Crystal record: SnNb2O6 (R3)

SnNb2O6 was modelled from PbNb2O6 (R3) by replacing Pb by Sn.

Method
The geometry is from PBEsol (VASP, 520 eV cutoff) under symmetry constraints. Single-point runs followed with the hybrid HSE06@PBE (GPAW) and r2SCAN (GPAW). Values from the machine-learned potential MACE-MPA-0 follow a separate relaxation.

Computing times, on virtual CPUs of a shared server
Method | k-points | One run
PBEsol (VASP) | 3×3×3 | not given
r2SCAN (GPAW) | 3×3×3 | 46 min on 8 CPUs
HSE06@PBE (GPAW) | 2×2×2 | 3.3 min on 8 CPUs
MACE-MPA-0 | n/a | under 1 s on 1 CPU
One run is the wall time to compute the 27-atom cell from scratch, at fixed geometry with those k-points, plus any analysis of its bands, orbitals and charges, which differs between methods.

A machine-learned potential finds that this structure, once disturbed, distorts and gains at least 14 meV per atom.

Properties
Band gap (eV): PBEsol gives 2.15, HSE06@PBE gives 3.58, r2SCAN gives 2.46
Formation energy (eV/atom): PBEsol gives −2.464, MACE-MPA-0 gives −2.445
Volume per atom (Å³): PBEsol gives 13.55, MACE-MPA-0 gives 14.39

In PBEsol the gap is nearly direct; the valence edge is mainly O p and Sn s; the conduction edge is mainly Nb d.

Stability
At 0 K, MACE-MPA-0 finds it unstable, with imaginary vibration at the zone centre (down to 61i cm⁻¹).

Structure
data_SnNb2O6
_symmetry_space_group_name_H-M 'R3'
_symmetry_Int_Tables_number 146
_cell_length_a 10.498
_cell_length_b 10.498
_cell_length_c 11.5
_cell_angle_alpha 90
_cell_angle_beta 90
_cell_angle_gamma 120
loop_
_atom_site_label
_atom_site_fract_x
_atom_site_fract_y
_atom_site_fract_z
O1 0.2816 0.0037 0.3222
O2 0.2856 0.2778 0.3289
O3 0.0903 0.1801 0.1394
O4 0.3568 0.178 0.125
O5 0.1965 0.0984 0.5205
O6 0.5138 0.0288 0.1889
Nb1 0.0189 0.3383 0.1427
Nb2 0.3176 0.3294 0.175
Sn1 0 0 0.011
Sn2 0 0 0.6292
Sn3 0 0 0.2927

Nb has 6 O at 1.82 to 2.14 Å; Sn has 3 O at 2.18 to 2.41 Å.